Relaxed structures: V3B4

Shear strain was applied to V3B4 between [001] and [010]. The strain is the decrease of the right angle between them, in hundredths of a radian. Only the atoms relaxed in the strained cells.

V3B4 (Immm), +1.5% shear strain between [001] and [010], relaxed in r2SCAN (VASP):
{"group": "C2/m", "cell": {"a": 13.463, "b": 2.97, "c": 3.029, "beta": 102.14}, "sites": [["B", "4i", 0.0655, 0.5, 0.5657], ["B", "4i", 0.1367, 0, 0.6352], ["V", "2a", 0, 0, 0], ["V", "4i", 0.1875, 0.5, 0.1847]]}

V3B4 (Immm), +1.5% shear strain between [001] and [010], relaxed in PBEsol (VASP):
{"group": "C2/m", "cell": {"a": 13.422, "b": 2.961, "c": 3.006, "beta": 102.08}, "sites": [["B", "4i", 0.0656, 0.5, 0.5657], ["B", "4i", 0.1369, 0, 0.6356], ["V", "2a", 0, 0, 0], ["V", "4i", 0.1877, 0.5, 0.1849]]}

V3B4 (Immm), +3% shear strain between [001] and [010], relaxed in r2SCAN (VASP):
{"group": "C2/m", "cell": {"a": 13.42, "b": 2.97, "c": 3.029, "beta": 101.32}, "sites": [["B", "4i", 0.0655, 0.5, 0.5658], ["B", "4i", 0.1367, 0, 0.6337], ["V", "2a", 0, 0, 0], ["V", "4i", 0.1876, 0.5, 0.1819]]}

V3B4 (Immm), +3% shear strain between [001] and [010], relaxed in PBEsol (VASP):
{"group": "C2/m", "cell": {"a": 13.379, "b": 2.961, "c": 3.007, "beta": 101.26}, "sites": [["B", "4i", 0.0656, 0.5, 0.5657], ["B", "4i", 0.1369, 0, 0.6342], ["V", "2a", 0, 0, 0], ["V", "4i", 0.1877, 0.5, 0.1821]]}

V3B4 (Immm), +4.5% shear strain between [001] and [010], relaxed in r2SCAN (VASP):
{"group": "C2/m", "cell": {"a": 13.377, "b": 2.97, "c": 3.029, "beta": 100.5}, "sites": [["B", "4i", 0.0655, 0.5, 0.5659], ["B", "4i", 0.1368, 0, 0.6322], ["V", "2a", 0, 0, 0], ["V", "4i", 0.1876, 0.5, 0.179]]}

V3B4 (Immm), +4.5% shear strain between [001] and [010], relaxed in PBEsol (VASP):
{"group": "C2/m", "cell": {"a": 13.336, "b": 2.961, "c": 3.007, "beta": 100.44}, "sites": [["B", "4i", 0.0656, 0.5, 0.5658], ["B", "4i", 0.137, 0, 0.6328], ["V", "2a", 0, 0, 0], ["V", "4i", 0.1877, 0.5, 0.1792]]}
